Relaxed structures: HfTiO4

One point defect at a time was put into HfTiO4: O vacancy (next to 2 Hf and 1 Ti); Hf vacancy. The perfect cell has 24 atoms. Its lattice was held, and the atoms relaxed.

A neutral Hf vacancy in HfTiO4 (P21212), 24-atom cell, spin-polarized, relaxed in r2SCAN (VASP):
23
Lattice="-4.6988 5.0812 0 -4.6988 -5.0812 0 4.6988 0 5.6243" pbc="T T T"
Hf -4.699 0 0.55
O -5.635 -1.823 0.735
O -3.762 1.823 0.735
O -3.697 -3.19 0.812
O -5.7 3.19 0.812
O -3.615 -0.844 2.128
O -5.783 0.844 2.128
O -1.207 0.937 2.195
O -3.491 4.144 2.195
Ti -4.787 -2.734 2.369
Ti -4.61 2.734 2.369
Ti -2.413 -0.015 3.205
Ti 2.413 0.015 3.205
O -1.247 -1.66 3.506
O -3.486 1.684 3.513
O 1.247 1.66 3.506
O -1.213 3.397 3.513
O -1.326 -4.32 4.79
O -3.373 -0.762 4.79
O 1.445 -0.698 4.923
O -1.445 0.698 4.923
Hf -2.349 2.541 5.006
Hf -2.349 -2.541 5.121
